Relaxed structures: MgLa2Zn4In3

In MgLa2Zn4In3, one In atom in 9 (4-fold site) was replaced by Ag, Cd or Au. All runs used one cell of 30 atoms, in which the atoms and the lattice relaxed.

MgLa2Zn4In3 (C222), relaxed in r2SCAN:
{"group": "C222", "cell": {"a": 6.349, "b": 6.358, "c": 11.292}, "sites": [["In", "2b", 0, 0.5, 0], ["In", "4k", 0.25, 0.25, 0.368], ["La", "4k", 0.25, 0.25, 0.7414], ["Mg", "2a", 0, 0, 0], ["Zn", "2c", 0, 0.5, 0.5], ["Zn", "2d", 0, 0, 0.5], ["Zn", "4k", 0.25, 0.25, 0.138]]}

MgLa2Zn4In3 (C222), relaxed in PBEsol:
{"group": "C222", "cell": {"a": 6.285, "b": 6.294, "c": 11.186}, "sites": [["In", "2b", 0, 0.5, 0], ["In", "4k", 0.25, 0.25, 0.3678], ["La", "4k", 0.25, 0.25, 0.7407], ["Mg", "2a", 0, 0, 0], ["Zn", "2c", 0, 0.5, 0.5], ["Zn", "2d", 0, 0, 0.5], ["Zn", "4k", 0.25, 0.25, 0.1384]]}

MgLa2Zn4In3 (C222), relaxed in r2SCAN+SOC:
{"group": "C222", "cell": {"a": 6.346, "b": 6.356, "c": 11.292}, "sites": [["In", "2b", 0, 0.5, 0], ["In", "4k", 0.25, 0.25, 0.3681], ["La", "4k", 0.25, 0.25, 0.7412], ["Mg", "2a", 0, 0, 0], ["Zn", "2c", 0, 0.5, 0.5], ["Zn", "2d", 0, 0, 0.5], ["Zn", "4k", 0.25, 0.25, 0.1382]]}

Ag substituting for In (4-fold site) in MgLa2Zn4In3 (C222), 1 in 9, relaxed in r2SCAN:
{"group": "C222", "cell": {"a": 6.338, "b": 19.0, "c": 11.307}, "sites": [["Ag", "2b", 0, 0.5, 0], ["In", "4g", 0, 0.166, 0], ["In", "4k", 0.25, 0.25, 0.3669], ["In", "8l", 0.2495, 0.0835, 0.633], ["La", "4k", 0.25, 0.25, 0.7432], ["La", "8l", 0.25, 0.0834, 0.2584], ["Mg", "2a", 0, 0, 0], ["Mg", "4g", 0, 0.3362, 0], ["Zn", "2c", 0, 0.5, 0.5], ["Zn", "2d", 0, 0, 0.5], ["Zn", "4h", 0, 0.1672, 0.5], ["Zn", "4h", 0, 0.3333, 0.5], ["Zn", "4k", 0.25, 0.25, 0.1371], ["Zn", "8l", 0.243, 0.4201, 0.8634]]}

Ag substituting for In (4-fold site) in MgLa2Zn4In3 (C222), 1 in 9, relaxed in PBEsol:
{"group": "C222", "cell": {"a": 6.264, "b": 18.789, "c": 11.219}, "sites": [["Ag", "2b", 0, 0.5, 0], ["In", "4g", 0, 0.1656, 0], ["In", "4k", 0.25, 0.25, 0.3656], ["In", "8l", 0.2493, 0.0838, 0.6329], ["La", "4k", 0.25, 0.25, 0.743], ["La", "8l", 0.2499, 0.4168, 0.2592], ["Mg", "2a", 0, 0, 0], ["Mg", "4g", 0, 0.3369, 0], ["Zn", "2c", 0, 0.5, 0.5], ["Zn", "2d", 0, 0, 0.5], ["Zn", "4h", 0, 0.1677, 0.5], ["Zn", "4h", 0, 0.3328, 0.5], ["Zn", "4k", 0.25, 0.25, 0.1367], ["Zn", "8l", 0.2424, 0.4205, 0.8624]]}

Ag substituting for In (4-fold site) in MgLa2Zn4In3 (C222), 1 in 9, relaxed in r2SCAN+SOC:
{"group": "C222", "cell": {"a": 6.331, "b": 18.987, "c": 11.313}, "sites": [["Ag", "2b", 0, 0.5, 0], ["In", "4g", 0, 0.1659, 0], ["In", "4k", 0.25, 0.25, 0.3668], ["In", "8l", 0.2494, 0.0835, 0.633], ["La", "4k", 0.25, 0.25, 0.7434], ["La", "8l", 0.25, 0.4166, 0.2585], ["Mg", "2a", 0, 0, 0], ["Mg", "4g", 0, 0.3364, 0], ["Zn", "2c", 0, 0.5, 0.5], ["Zn", "2d", 0, 0, 0.5], ["Zn", "4h", 0, 0.1672, 0.5], ["Zn", "4h", 0, 0.3333, 0.5], ["Zn", "4k", 0.25, 0.25, 0.1371], ["Zn", "8l", 0.2429, 0.42, 0.8632]]}

Cd substituting for In (4-fold site) in MgLa2Zn4In3 (C222), 1 in 9, relaxed in r2SCAN:
{"group": "C222", "cell": {"a": 6.358, "b": 19.038, "c": 11.3}, "sites": [["Cd", "2b", 0, 0.5, 0], ["In", "4g", 0, 0.1665, 0], ["In", "4k", 0.25, 0.25, 0.3671], ["In", "8l", 0.2496, 0.0836, 0.632], ["La", "4k", 0.25, 0.25, 0.7422], ["La", "8l", 0.2498, 0.4168, 0.2591], ["Mg", "2a", 0, 0, 0], ["Mg", "4g", 0, 0.3345, 0], ["Zn", "2c", 0, 0.5, 0.5], ["Zn", "2d", 0, 0, 0.5], ["Zn", "4h", 0, 0.1674, 0.5], ["Zn", "4h", 0, 0.333, 0.5], ["Zn", "4k", 0.25, 0.25, 0.1373], ["Zn", "8l", 0.2479, 0.4176, 0.8621]]}

Cd substituting for In (4-fold site) in MgLa2Zn4In3 (C222), 1 in 9, relaxed in PBEsol:
{"group": "C222", "cell": {"a": 6.289, "b": 18.837, "c": 11.2}, "sites": [["Cd", "2b", 0, 0.5, 0], ["In", "4g", 0, 0.1664, 0], ["In", "4k", 0.25, 0.25, 0.3665], ["In", "8l", 0.2496, 0.0837, 0.6321], ["La", "4k", 0.25, 0.25, 0.7417], ["La", "8l", 0.2497, 0.4168, 0.2599], ["Mg", "2a", 0, 0, 0], ["Mg", "4g", 0, 0.3347, 0], ["Zn", "2c", 0, 0.5, 0.5], ["Zn", "2d", 0, 0, 0.5], ["Zn", "4h", 0, 0.1675, 0.5], ["Zn", "4h", 0, 0.3328, 0.5], ["Zn", "4k", 0.25, 0.25, 0.1374], ["Zn", "8l", 0.2476, 0.4179, 0.8616]]}

Cd substituting for In (4-fold site) in MgLa2Zn4In3 (C222), 1 in 9, relaxed in r2SCAN+SOC:
{"group": "C222", "cell": {"a": 6.351, "b": 19.034, "c": 11.302}, "sites": [["Cd", "2b", 0, 0.5, 0], ["In", "4g", 0, 0.1665, 0], ["In", "4k", 0.25, 0.25, 0.367], ["In", "8l", 0.2495, 0.0836, 0.632], ["La", "4k", 0.25, 0.25, 0.7423], ["La", "8l", 0.2498, 0.4168, 0.2593], ["Mg", "2a", 0, 0, 0], ["Mg", "4g", 0, 0.3346, 0], ["Zn", "2c", 0, 0.5, 0.5], ["Zn", "2d", 0, 0, 0.5], ["Zn", "4h", 0, 0.1674, 0.5], ["Zn", "4h", 0, 0.333, 0.5], ["Zn", "4k", 0.25, 0.25, 0.1374], ["Zn", "8l", 0.2479, 0.4177, 0.8619]]}

Au substituting for In (4-fold site) in MgLa2Zn4In3 (C222), 1 in 9, relaxed in r2SCAN:
{"group": "C222", "cell": {"a": 6.325, "b": 18.979, "c": 11.295}, "sites": [["Au", "2b", 0, 0.5, 0], ["In", "4g", 0, 0.1657, 0], ["In", "4k", 0.25, 0.25, 0.3664], ["In", "8l", 0.2494, 0.0835, 0.6332], ["La", "4k", 0.25, 0.25, 0.7435], ["La", "8l", 0.2496, 0.4167, 0.2571], ["Mg", "2a", 0, 0, 0], ["Mg", "4g", 0, 0.3372, 0], ["Zn", "2c", 0, 0.5, 0.5], ["Zn", "2d", 0, 0, 0.5], ["Zn", "4h", 0, 0.1671, 0.5], ["Zn", "4h", 0, 0.3333, 0.5], ["Zn", "4k", 0.25, 0.25, 0.1364], ["Zn", "8l", 0.2409, 0.4213, 0.8639]]}

Au substituting for In (4-fold site) in MgLa2Zn4In3 (C222), 1 in 9, relaxed in PBEsol:
{"group": "C222", "cell": {"a": 6.255, "b": 18.774, "c": 11.206}, "sites": [["Au", "2b", 0, 0.5, 0], ["In", "4g", 0, 0.1654, 0], ["In", "4k", 0.25, 0.25, 0.3651], ["In", "8l", 0.2493, 0.0838, 0.6331], ["La", "4k", 0.25, 0.25, 0.7434], ["La", "8l", 0.2495, 0.4169, 0.2579], ["Mg", "2a", 0, 0, 0], ["Mg", "4g", 0, 0.3378, 0], ["Zn", "2c", 0, 0.5, 0.5], ["Zn", "2d", 0, 0, 0.5], ["Zn", "4h", 0, 0.1677, 0.5], ["Zn", "4h", 0, 0.3327, 0.5], ["Zn", "4k", 0.25, 0.25, 0.136], ["Zn", "8l", 0.2411, 0.4215, 0.8627]]}

Au substituting for In (4-fold site) in MgLa2Zn4In3 (C222), 1 in 9, relaxed in r2SCAN+SOC:
{"group": "C222", "cell": {"a": 6.319, "b": 18.964, "c": 11.294}, "sites": [["Au", "2b", 0, 0.5, 0], ["In", "4g", 0, 0.1657, 0], ["In", "4k", 0.25, 0.25, 0.3665], ["In", "8l", 0.2494, 0.0835, 0.6335], ["La", "4k", 0.25, 0.25, 0.7438], ["La", "8l", 0.2495, 0.4167, 0.2566], ["Mg", "2a", 0, 0, 0], ["Mg", "4g", 0, 0.3375, 0], ["Zn", "2c", 0, 0.5, 0.5], ["Zn", "2d", 0, 0, 0.5], ["Zn", "4h", 0, 0.1669, 0.5], ["Zn", "4h", 0, 0.3334, 0.5], ["Zn", "4k", 0.25, 0.25, 0.1363], ["Zn", "8l", 0.2403, 0.4215, 0.8641]]}
